Relaxed structures: YNi2GeP

In YNi2GeP, every P atom was replaced by As or Sb. Each began in the structure of YNi2GeP, and the atoms and the lattice relaxed within its symmetry.

YNi2GeP (I4mm), relaxed in LDA (VASP):
{"group": "I4mm", "cell": {"a": 3.867, "c": 9.526}, "sites": [["Ge", "2a", 0, 0, 0.6253], ["Ni", "4b", 0, 0.5, 0.2592], ["P", "2a", 0, 0, 0.3735], ["Y", "2a", 0, 0, 0.9997]]}

YNi2GeP (I4mm), relaxed in vdW-DF3-opt1 (Quantum ESPRESSO):
{"group": "I4mm", "cell": {"a": 3.912, "c": 9.606}, "sites": [["Ge", "2a", 0, 0, 0.6254], ["Ni", "4b", 0, 0.5, 0.259], ["P", "2a", 0, 0, 0.3734], ["Y", "2a", 0, 0, 0]]}

YNi2GeAs (I4mm), relaxed in PBEsol (our DFT code):
{"group": "I4mm", "cell": {"a": 3.982, "c": 9.794}, "sites": [["As", "2a", 0, 0, 0.3761], ["Ge", "2a", 0, 0, 0.6317], ["Ni", "4b", 0, 0.5, 0.253], ["Y", "2a", 0, 0, 0.0029]]}

YNi2GeAs (I4mm), relaxed in LDA (VASP):
{"group": "I4mm", "cell": {"a": 3.951, "c": 9.71}, "sites": [["As", "2a", 0, 0, 0.376], ["Ge", "2a", 0, 0, 0.632], ["Ni", "4b", 0, 0.5, 0.2529], ["Y", "2a", 0, 0, 0.003]]}

YNi2GeAs (I4mm), relaxed in vdW-DF3-opt1 (Quantum ESPRESSO):
{"group": "I4mm", "cell": {"a": 4.0, "c": 9.81}, "sites": [["As", "2a", 0, 0, 0.3766], ["Ge", "2a", 0, 0, 0.6326], ["Ni", "4b", 0, 0.5, 0.2521], ["Y", "2a", 0, 0, 0.0034]]}

YNi2GeAs (I4mm), relaxed in HSE06 (our DFT code):
{"group": "I4mm", "cell": {"a": 4.027, "c": 9.706}, "sites": [["As", "2a", 0, 0, 0.3749], ["Ge", "2a", 0, 0, 0.633], ["Ni", "4b", 0, 0.5, 0.2531], ["Y", "2a", 0, 0, 0.0028]]}

YNi2GeSb (I4mm), relaxed in PBEsol (our DFT code):
{"group": "I4mm", "cell": {"a": 4.116, "c": 10.188}, "sites": [["Ge", "2a", 0, 0, 0.6394], ["Ni", "4b", 0, 0.5, 0.2429], ["Sb", "2a", 0, 0, 0.3775], ["Y", "2a", 0, 0, 0.0141]]}

YNi2GeSb (I4mm), relaxed in LDA (VASP):
{"group": "I4mm", "cell": {"a": 4.082, "c": 10.108}, "sites": [["Ge", "2a", 0, 0, 0.6396], ["Ni", "4b", 0, 0.5, 0.2427], ["Sb", "2a", 0, 0, 0.3772], ["Y", "2a", 0, 0, 0.0147]]}

YNi2GeSb (I4mm), relaxed in vdW-DF3-opt1 (Quantum ESPRESSO):
{"group": "I4mm", "cell": {"a": 4.127, "c": 10.203}, "sites": [["Ge", "2a", 0, 0, 0.64], ["Ni", "4b", 0, 0.5, 0.2421], ["Sb", "2a", 0, 0, 0.3778], ["Y", "2a", 0, 0, 0.0148]]}

YNi2GeSb (I4mm), relaxed in HSE06 (our DFT code):
{"group": "I4mm", "cell": {"a": 4.162, "c": 10.103}, "sites": [["Ge", "2a", 0, 0, 0.6408], ["Ni", "4b", 0, 0.5, 0.2435], ["Sb", "2a", 0, 0, 0.3758], ["Y", "2a", 0, 0, 0.0132]]}

YNi2GeAs (I4mm), held on the lattice of YNi2GeP, relaxed in r2SCAN (our DFT code):
{"group": "I4mm", "cell": {"a": 3.929, "c": 9.633}, "sites": [["As", "2a", 0, 0, 0.3772], ["Ge", "2a", 0, 0, 0.6307], ["Ni", "4b", 0, 0.5, 0.2528], ["Y", "2a", 0, 0, 0.0032]]}

YNi2GeAs (I4mm), held on the lattice of YNi2GeP, relaxed in PBEsol (our DFT code):
{"group": "I4mm", "cell": {"a": 3.897, "c": 9.6}, "sites": [["As", "2a", 0, 0, 0.3778], ["Ge", "2a", 0, 0, 0.6298], ["Ni", "4b", 0, 0.5, 0.2532], ["Y", "2a", 0, 0, 0.0027]]}

YNi2GeAs (I4mm), held on the lattice of YNi2GeP, relaxed in LDA (VASP):
{"group": "I4mm", "cell": {"a": 3.867, "c": 9.526}, "sites": [["As", "2a", 0, 0, 0.3778], ["Ge", "2a", 0, 0, 0.63], ["Ni", "4b", 0, 0.5, 0.2531], ["Y", "2a", 0, 0, 0.0029]]}

YNi2GeAs (I4mm), held on the lattice of YNi2GeP, relaxed in vdW-DF3-opt1 (Quantum ESPRESSO):
{"group": "I4mm", "cell": {"a": 3.912, "c": 9.606}, "sites": [["As", "2a", 0, 0, 0.3783], ["Ge", "2a", 0, 0, 0.6306], ["Ni", "4b", 0, 0.5, 0.2524], ["Y", "2a", 0, 0, 0.0032]]}

YNi2GeAs (I4mm), held on the lattice of YNi2GeP, relaxed in HSE06 (our DFT code):
{"group": "I4mm", "cell": {"a": 3.945, "c": 9.509}, "sites": [["As", "2a", 0, 0, 0.3761], ["Ge", "2a", 0, 0, 0.6315], ["Ni", "4b", 0, 0.5, 0.2533], ["Y", "2a", 0, 0, 0.0026]]}
